Crystal record: Ca2ScPO6 (I4/m)

Ca2ScPO6 was derived from Sr2ScVO6 (I4/m; itself made from SrTiO3 by substitution) by replacing Sr by Ca, then replacing V by P.

How was it computed?
PBEsol: plane-wave DFT (VASP), gave the structure
CHGNet 0.3.0+D3(BJ): machine-learned potential, relaxed for itself

Computing times, on virtual CPUs of a shared server
Method | k-points | One run
PBEsol (VASP) | 6×6×6 | 3.4 min on 1 CPU
CHGNet 0.3.0+D3(BJ) | n/a | under 1 s on 1 CPU
One run is the wall time to compute the 10-atom cell from scratch, at fixed geometry with those k-points, plus any analysis of its bands, orbitals and charges, which differs between methods.

The formation energy's elemental references include orthorhombic P.

What does the calculation predict?
Band gap (eV): PBEsol gives 4.19
Formation energy (eV/atom): PBEsol gives −3.010
Volume per atom (Å³): PBEsol gives 10.38, CHGNet 0.3.0+D3(BJ) gives 10.59

In PBEsol the gap is nearly direct; the valence edge is mainly O p; the conduction edge is mainly Sc d.

What is known of its stability?
At 0 K, CHGNet 0.3.0+D3(BJ) finds it unstable, with imaginary vibration at the zone centre (down to 51i cm⁻¹).

Where are the atoms?
The crystal is tetragonal (I4/m). Its primitive cell in extended XYZ format, in Å:
10
Lattice="-2.625 -2.625 -3.7671 2.625 2.625 -3.7671 2.625 -2.625 3.7671" pbc="T T T"
O 1.661 -1.208 0
O 1.208 -3.589 0
O 1.417 0.964 -3.767
O 0.964 -1.417 -3.767
O 0 0 -2.048
O 0 0 -5.487
Sc 0 0 0
P 0 0 -3.767
Ca 2.625 0 -1.884
Ca 0 -2.625 -1.884